Relaxed structures: In2GaAlAs4

Films of In2GaAlAs4 with (010) faces were cut to different thicknesses. Each has the bulk's composition, and bare surfaces. Indices refer to the conventional cell of the ordered crystal (Cm). The in-plane lattice was held at the bulk's, and all atoms relaxed.

The (010) surface of In2GaAlAs4 (Cm), 4.2 Å film, relaxed in PBEsol:
16
Lattice="7.1966 0.0001 0 -2.3736 13.5409 0 0 0 15.0764" pbc="T T F"
As 1.113 3.328 6.097
As 5.723 6.783 6.158
As 1.147 13.278 6.328
As 3.331 9.947 6.372
In 6.164 4.396 7.134
In 1.421 1.008 7.249
Ga 3.765 7.711 7.256
Al 1.433 11.099 7.397
Al 2.62 4.329 7.68
Ga 4.951 0.941 7.821
In 0.234 7.778 7.827
In 4.977 11.166 7.942
As 4.518 3.176 8.704
As 2.334 6.507 8.748
As 6.91 0.013 8.918
As -0.074 10.098 8.979

The (010) surface of In2GaAlAs4 (Cm), 6.2 Å film, relaxed in PBEsol:
24
Lattice="7.1966 0.0001 0 -2.3736 13.5409 0 0 0 17.1528" pbc="T T F"
As 5.866 6.885 6.197
As 3.517 10.049 6.223
As 1.345 3.533 6.297
As 1.432 13.465 6.317
In 1.475 0.985 6.841
In 6.126 4.367 6.849
Ga 3.716 7.733 6.929
Al 1.451 11.111 6.948
Ga 4.595 0.648 8.576
As 4.529 3.156 8.576
Al 2.211 4.077 8.576
As 2.296 6.588 8.576
In -0.23 7.478 8.576
As -0.095 10.13 8.576
In 4.526 10.838 8.576
As 4.599 13.48 8.576
Ga 3.716 7.733 10.223
Al 1.451 11.111 10.205
In 1.475 0.985 10.311
In 6.126 4.367 10.304
As 1.432 13.465 10.836
As 1.345 3.533 10.855
As 3.517 10.049 10.93
As 5.866 6.885 10.956

The (010) surface of In2GaAlAs4 (Cm), 8.3 Å film, relaxed in PBEsol:
32
Lattice="7.1966 0.0001 0 -2.3736 13.5409 0 0 0 19.2291" pbc="T T F"
As 1.343 3.527 6.246
As 5.887 6.894 6.165
As 3.497 10.04 6.213
As 1.394 13.456 6.304
In 1.495 1.024 6.974
In 6.191 4.417 6.959
Ga 3.796 7.77 7.038
Al 1.502 11.149 7.088
Al 2.303 4.153 8.422
In -0.081 7.552 8.416
In 4.641 10.886 8.441
Ga 4.652 0.72 8.455
As 4.579 3.195 8.6
As 4.614 13.511 8.63
As 2.399 6.629 8.665
As -0.019 10.176 8.709
As 1.168 3.405 10.52
As 5.801 6.74 10.599
As 3.392 9.965 10.629
As 1.212 13.399 10.564
In 1.106 0.781 10.813
In 5.827 4.115 10.788
Ga 3.465 7.491 10.774
Al 1.116 10.923 10.807
Al 2.689 4.379 12.141
Ga 4.983 1 12.191
In 0.309 7.795 12.255
In 5.004 11.188 12.271
As 2.581 6.685 12.925
As 4.683 3.27 13.016
As 0.156 10.298 12.984
As 7.073 0.124 13.064

The (010) surface of In2GaAlAs4 (Cm), 10.4 Å film, relaxed in PBEsol:
40
Lattice="7.1966 0.0001 0 -2.3736 13.5409 0 0 0 21.3055" pbc="T T F"
As 5.905 6.914 6.181
As 3.54 10.057 6.208
As 1.384 3.58 6.317
As 1.461 13.491 6.345
In 1.549 1.059 6.934
In 6.2 4.434 6.937
Ga 3.803 7.781 7.014
Al 1.536 11.161 7.042
Ga 4.681 0.722 8.532
As 4.58 3.192 8.549
Al 2.309 4.162 8.528
In -0.099 7.552 8.469
In 4.653 10.897 8.465
As 4.645 13.52 8.542
As 2.384 6.64 8.625
As -0.012 10.178 8.621
In 1.173 0.797 10.653
As 1.228 3.448 10.653
In 5.863 4.132 10.653
As 5.816 6.77 10.653
Ga 3.476 7.54 10.653
As 3.441 10.007 10.653
Al 1.154 10.947 10.653
As 1.291 13.427 10.653
As 2.384 6.64 12.681
As -0.012 10.178 12.685
Ga 4.681 0.722 12.773
As 4.58 3.192 12.757
Al 2.309 4.162 12.778
In -0.099 7.552 12.837
In 4.653 10.897 12.841
As 4.645 13.52 12.763
Ga 3.803 7.781 14.291
Al 1.536 11.161 14.264
In 1.549 1.059 14.372
In 6.2 4.434 14.369
As 1.384 3.58 14.989
As 1.461 13.491 14.961
As 5.905 6.914 15.125
As 3.54 10.057 15.097
